Relaxed structures: PbCd3Se4

In PbCd3Se4, a fraction x of the Cd atoms was replaced by Hg. Every composition used one cell of 8 atoms with 3 of these sites, and the atoms and the lattice relaxed.

PbCd3Se4 (I-42m), relaxed in PBEsol (VASP):
{"group": "I-42m", "cell": {"a": 6.278, "c": 12.45}, "sites": [["Cd", "2a", 0, 0, 0], ["Cd", "4d", 0, 0.5, 0.25], ["Pb", "2b", 0, 0, 0.5], ["Se", "8i", 0.2308, 0.2308, 0.8662]]}

PbCd3Se4 (I-42m), relaxed in SOGGA (VASP):
{"group": "I-42m", "cell": {"a": 6.258, "c": 12.401}, "sites": [["Cd", "2a", 0, 0, 0], ["Cd", "4d", 0, 0.5, 0.25], ["Pb", "2b", 0, 0, 0.5], ["Se", "8i", 0.2306, 0.2306, 0.8661]]}

PbCd3Se4 (I-42m), relaxed in HSE06 (VASP):
{"group": "I-42m", "cell": {"a": 6.336, "c": 12.576}, "sites": [["Cd", "2a", 0, 0, 0], ["Cd", "4d", 0, 0.5, 0.25], ["Pb", "2b", 0, 0, 0.5], ["Se", "8i", 0.2311, 0.2311, 0.8664]]}

PbCd2HgSe4 (I-42m), relaxed in SOGGA (VASP):
{"group": "I-42m", "cell": {"a": 6.252, "c": 12.496}, "sites": [["Cd", "4d", 0, 0.5, 0.25], ["Hg", "2a", 0, 0, 0], ["Pb", "2b", 0, 0, 0.5], ["Se", "8i", 0.232, 0.232, 0.8655]]}

PbCd2HgSe4 (I-42m), relaxed in r2SCAN (VASP):
{"group": "I-42m", "cell": {"a": 6.326, "c": 12.646}, "sites": [["Cd", "4d", 0, 0.5, 0.25], ["Hg", "2a", 0, 0, 0], ["Pb", "2b", 0, 0, 0.5], ["Se", "8i", 0.2323, 0.2323, 0.8654]]}

PbCd2HgSe4 (I-42m), relaxed in HSE06 (VASP):
{"group": "I-42m", "cell": {"a": 6.333, "c": 12.645}, "sites": [["Cd", "4d", 0, 0.5, 0.25], ["Hg", "2a", 0, 0, 0], ["Pb", "2b", 0, 0, 0.5], ["Se", "8i", 0.2321, 0.2321, 0.8659]]}

PbCdHg2Se4 (I-42m), relaxed in HSE06 (VASP):
{"group": "I-42m", "cell": {"a": 6.371, "c": 12.553}, "sites": [["Cd", "2a", 0, 0, 0], ["Hg", "4d", 0, 0.5, 0.25], ["Pb", "2b", 0, 0, 0.5], ["Se", "8i", 0.2315, 0.2315, 0.8674]]}

PbHg3Se4 (I-42m), relaxed in r2SCAN (VASP):
{"group": "I-42m", "cell": {"a": 6.372, "c": 12.629}, "sites": [["Hg", "2a", 0, 0, 0], ["Hg", "4d", 0, 0.5, 0.25], ["Pb", "2b", 0, 0, 0.5], ["Se", "8i", 0.2325, 0.2325, 0.8669]]}

PbHg3Se4 (I-42m), relaxed in HSE06 (VASP):
{"group": "I-42m", "cell": {"a": 6.363, "c": 12.646}, "sites": [["Hg", "2a", 0, 0, 0], ["Hg", "4d", 0, 0.5, 0.25], ["Pb", "2b", 0, 0, 0.5], ["Se", "8i", 0.2323, 0.2323, 0.8669]]}
